Sr2Ag2AsPb (P-6m2)

This crystal was modelled from Sr2Ag2AsBi (P-6m2; itself made from EuAgAs by substitution) by replacing Bi by Pb.

Structure relaxed by PBE in the program Quantum ESPRESSO. Relaxed separately: the machine-learned potential PET-MAD-S 1.6.

Computing times, on virtual CPUs of a shared server
Method | k-points | One run
PBE (Quantum ESPRESSO) | 10×10×5 | 96 s on 6 CPUs
r2SCAN (VASP) | 10×10×5 | not given
PET-MAD-S 1.6 | n/a | under 1 s on 1 CPU
One run is the wall time to compute the 6-atom cell from scratch, at fixed geometry with those k-points, plus any analysis of its bands, orbitals and charges, which differs between methods.

The density of states is a broadened average over interpolated bands, and can be 20% or more from the value at the Fermi level itself.

Property | Method and value
Formation energy (eV/atom) | PBE gives −0.540, PET-MAD-S 1.6 gives −0.662
Volume per atom (Å³) | PBE gives 28.66, PET-MAD-S 1.6 gives 27.61
Bulk modulus (GPa) | PET-MAD-S 1.6 gives 44
Density of states at E_F (states/eV per atom) | PBE gives 0.42

It has no band gap in PBE.

At 0 K, PET-MAD-S 1.6 finds a vibration that is very soft or unstable.

{"space_group": "P-6m2 (No. 187)", "abc_angstrom": [4.708, 4.708, 8.96], "angles": [90, 90, 120], "sites": [["As", "1c", 0.3333, 0.6667, 0], ["Sr", "2g", 0, 0, 0.231], ["Ag", "1d", 0.3333, 0.6667, 0.5], ["Ag", "1e", 0.6667, 0.3333, 0], ["Pb", "1f", 0.6667, 0.3333, 0.5]]}